Relaxed structures: La2Ru2GeSi

In La2Ru2GeSi, a fraction x of the Ge atoms was replaced by Sn. Every composition used one cell of 12 atoms with 2 of these sites, and the atoms and the lattice relaxed.

La2Ru2GeSi (P4mm), relaxed in PBEsol (our DFT code):
{"group": "P4mm", "cell": {"a": 4.248, "c": 7.01}, "sites": [["Ge", "1b", 0.5, 0.5, 0.503], ["La", "1a", 0, 0, 0.3713], ["La", "1b", 0.5, 0.5, 0.002], ["Ru", "2c", 0, 0.5, 0.6905], ["Si", "1a", 0, 0, 0.8555]]}

La2Ru2GeSi (P4mm), relaxed in SG4 (VASP):
{"group": "P4mm", "cell": {"a": 4.244, "c": 7.004}, "sites": [["Ge", "1a", 0, 0, 0.5026], ["La", "1a", 0, 0, 0.0026], ["La", "1b", 0.5, 0.5, 0.3706], ["Ru", "2c", 0, 0.5, 0.6905], ["Si", "1b", 0.5, 0.5, 0.8559]]}

La2Ru2GeSi (P4mm), relaxed in r2SCAN+SOC (our DFT code):
{"group": "P4mm", "cell": {"a": 4.29, "c": 7.134}, "sites": [["Ge", "1a", 0, 0, 0.5074], ["La", "1a", 0, 0, 0.9978], ["La", "1b", 0.5, 0.5, 0.376], ["Ru", "2c", 0, 0.5, 0.6905], ["Si", "1b", 0.5, 0.5, 0.8506]]}

La2Ru2GeSi (P4mm), relaxed in HSE12 (our DFT code):
{"group": "P4mm", "cell": {"a": 4.271, "c": 7.186}, "sites": [["Ge", "1b", 0.5, 0.5, 0.5135], ["La", "1a", 0, 0, 0.3777], ["La", "1b", 0.5, 0.5, 0.9957], ["Ru", "2c", 0, 0.5, 0.6907], ["Si", "1a", 0, 0, 0.8444]]}

La2Ru2GeSi (P4mm), relaxed in HSE06 (our DFT code):
{"group": "P4mm", "cell": {"a": 4.273, "c": 7.176}, "sites": [["Ge", "1b", 0.5, 0.5, 0.5119], ["La", "1a", 0, 0, 0.3771], ["La", "1b", 0.5, 0.5, 0.9963], ["Ru", "2c", 0, 0.5, 0.6907], ["Si", "1a", 0, 0, 0.846]]}

La4Ru4SnGeSi2 (I4mm), relaxed in PBEsol (our DFT code):
{"group": "I4mm", "cell": {"a": 6.097, "c": 14.097}, "sites": [["Ge", "2a", 0, 0, 0.7528], ["La", "2a", 0, 0, 0.4986], ["La", "2a", 0, 0, 0.9983], ["La", "4b", 0, 0.5, 0.1855], ["Ru", "8c", 0.2458, 0.2458, 0.8484], ["Si", "4b", 0, 0.5, 0.4275], ["Sn", "2a", 0, 0, 0.2433]]}

La4Ru4SnGeSi2 (I4mm), relaxed in SG4 (VASP):
{"group": "I4mm", "cell": {"a": 6.091, "c": 14.09}, "sites": [["Ge", "2a", 0, 0, 0.7527], ["La", "2a", 0, 0, 0.4989], ["La", "2a", 0, 0, 0.9986], ["La", "4b", 0, 0.5, 0.1851], ["Ru", "8c", 0.2458, 0.2458, 0.8484], ["Si", "4b", 0, 0.5, 0.4276], ["Sn", "2a", 0, 0, 0.2434]]}

La4Ru4SnGeSi2 (I4mm), relaxed in r2SCAN+SOC (our DFT code):
{"group": "I4mm", "cell": {"a": 6.162, "c": 14.317}, "sites": [["Ge", "2a", 0, 0, 0.7551], ["La", "2a", 0, 0, 0.4965], ["La", "2a", 0, 0, 0.9968], ["La", "4b", 0, 0.5, 0.1878], ["Ru", "8c", 0.246, 0.246, 0.8484], ["Si", "4b", 0, 0.5, 0.4252], ["Sn", "2a", 0, 0, 0.2448]]}

La4Ru4SnGeSi2 (I4mm), relaxed in HSE12 (our DFT code):
{"group": "I4mm", "cell": {"a": 6.138, "c": 14.365}, "sites": [["Ge", "2a", 0, 0, 0.7591], ["La", "2a", 0, 0, 0.4966], ["La", "2a", 0, 0, 0.9953], ["La", "4b", 0, 0.5, 0.1883], ["Ru", "8c", 0.2474, 0.2474, 0.8487], ["Si", "4b", 0, 0.5, 0.4222], ["Sn", "2a", 0, 0, 0.246]]}

La4Ru4SnGeSi2 (I4mm), relaxed in HSE06 (our DFT code):
{"group": "I4mm", "cell": {"a": 6.139, "c": 14.357}, "sites": [["Ge", "2a", 0, 0, 0.7578], ["La", "2a", 0, 0, 0.4965], ["La", "2a", 0, 0, 0.9961], ["La", "4b", 0, 0.5, 0.188], ["Ru", "8c", 0.2468, 0.2468, 0.8486], ["Si", "4b", 0, 0.5, 0.423], ["Sn", "2a", 0, 0, 0.246]]}

La2Ru2SnSi (P4mm), relaxed in PBEsol (our DFT code):
{"group": "P4mm", "cell": {"a": 4.367, "c": 7.078}, "sites": [["La", "1a", 0, 0, 0.993], ["La", "1b", 0.5, 0.5, 0.3695], ["Ru", "2c", 0, 0.5, 0.7036], ["Si", "1b", 0.5, 0.5, 0.8546], ["Sn", "1a", 0, 0, 0.4884]]}

La2Ru2SnSi (P4mm), relaxed in r2SCAN+SOC (our DFT code):
{"group": "P4mm", "cell": {"a": 4.419, "c": 7.171}, "sites": [["La", "1a", 0, 0, 0.9899], ["La", "1b", 0.5, 0.5, 0.3744], ["Ru", "2c", 0, 0.5, 0.7033], ["Si", "1b", 0.5, 0.5, 0.8503], ["Sn", "1a", 0, 0, 0.4915]]}

La2Ru2SnSi (P4mm), relaxed in HSE06 (our DFT code):
{"group": "P4mm", "cell": {"a": 4.404, "c": 7.177}, "sites": [["La", "1a", 0, 0, 0.3744], ["La", "1b", 0.5, 0.5, 0.9896], ["Ru", "2c", 0, 0.5, 0.7041], ["Si", "1a", 0, 0, 0.8457], ["Sn", "1b", 0.5, 0.5, 0.4949]]}
